Relaxed structures: CaPdSn4

In CaPdSn4, every Ca atom was replaced by Sr or La. Each began in the structure of CaPdSn4, and the atoms and the lattice relaxed within its symmetry.

SrPdSn4 (Cmcm), relaxed in PBEsol (VASP):
{"group": "Cmcm", "cell": {"a": 4.573, "b": 18.002, "c": 7.334}, "sites": [["Pd", "4c", 0, 0.2851, 0.25], ["Sn", "4a", 0, 0, 0], ["Sn", "4c", 0, 0.4337, 0.25], ["Sn", "8f", 0, 0.1872, 0.5414], ["Sr", "4c", 0, 0.3794, 0.75]]}

LaPdSn4 (Cmcm), relaxed in PBEsol (VASP):
{"group": "Cmcm", "cell": {"a": 4.41, "b": 20.724, "c": 6.535}, "sites": [["La", "4c", 0, 0.3993, 0.75], ["Pd", "4c", 0, 0.3044, 0.25], ["Sn", "4a", 0, 0, 0], ["Sn", "4c", 0, 0.4315, 0.25], ["Sn", "8f", 0, 0.1941, 0.5027]]}

SrPdSn4 (Cmcm), held on the lattice of CaPdSn4, relaxed in r2SCAN (VASP):
{"group": "Cmcm", "cell": {"a": 4.475, "b": 17.772, "c": 7.558}, "sites": [["Pd", "4c", 0, 0.2842, 0.25], ["Sn", "4a", 0, 0, 0], ["Sn", "4c", 0, 0.4348, 0.25], ["Sn", "8f", 0, 0.1873, 0.5422], ["Sr", "4c", 0, 0.3798, 0.75]]}

SrPdSn4 (Cmcm), held on the lattice of CaPdSn4, relaxed in PBEsol (VASP):
{"group": "Cmcm", "cell": {"a": 4.478, "b": 17.622, "c": 7.417}, "sites": [["Pd", "4c", 0, 0.2829, 0.25], ["Sn", "4a", 0, 0, 0], ["Sn", "4c", 0, 0.4341, 0.25], ["Sn", "8f", 0, 0.1862, 0.5419], ["Sr", "4c", 0, 0.3798, 0.75]]}
